Relaxed structures: Rb2PdTe2

Films of Rb2PdTe2 with (100) faces were cut to different thicknesses. Each has the bulk's composition, and bare surfaces. Indices refer to the conventional cell of the ordered crystal (Immm). The in-plane lattice was held at the bulk's, and all atoms relaxed.

Rb2PdTe2 (Immm), relaxed in LDA (VASP):
{"group": "Immm", "cell": {"a": 3.981, "b": 7.854, "c": 10.449}, "sites": [["Pd", "2a", 0, 0, 0], ["Rb", "4j", 0, 0.5, 0.1991], ["Te", "4h", 0, 0.2826, 0.5]]}

The (100) surface of Rb2PdTe2 (Immm), 5.9 Å film, relaxed in LDA (VASP):
15
Lattice="7.8528 0 0 0 10.4491 0 0 0 16.9651" pbc="T T F"
Rb 0 3.072 6.277
Rb 0 7.378 6.277
Te 1.554 0 6.405
Te 6.299 0 6.405
Pd 3.926 5.225 7.044
Pd 0 0 8.483
Rb 3.926 2.055 8.483
Te 1.842 5.225 8.483
Te 6.011 5.225 8.483
Rb 3.926 8.394 8.483
Pd 3.926 5.225 9.921
Te 1.554 0 10.56
Te 6.299 0 10.56
Rb 0 3.072 10.688
Rb 0 7.378 10.688

The (100) surface of Rb2PdTe2 (Immm), 7.9 Å film, relaxed in LDA (VASP):
20
Lattice="7.8528 0 0 0 10.4491 0 0 0 18.9477" pbc="T T F"
Rb 0 3.08 6.124
Rb 0 7.369 6.124
Te 1.467 0 6.837
Te 6.386 0 6.837
Pd 3.926 5.225 7.029
Te 1.781 5.225 8.279
Te 6.072 5.225 8.279
Rb 3.926 2.211 8.415
Rb 3.926 8.238 8.415
Pd 0 0 8.974
Pd 3.926 5.225 9.974
Rb 0 3.013 10.533
Rb 0 7.436 10.533
Te 2.146 0 10.668
Te 5.707 0 10.668
Pd 0 0 11.919
Te 2.46 5.225 12.11
Te 5.393 5.225 12.11
Rb 3.926 2.144 12.824
Rb 3.926 8.305 12.824
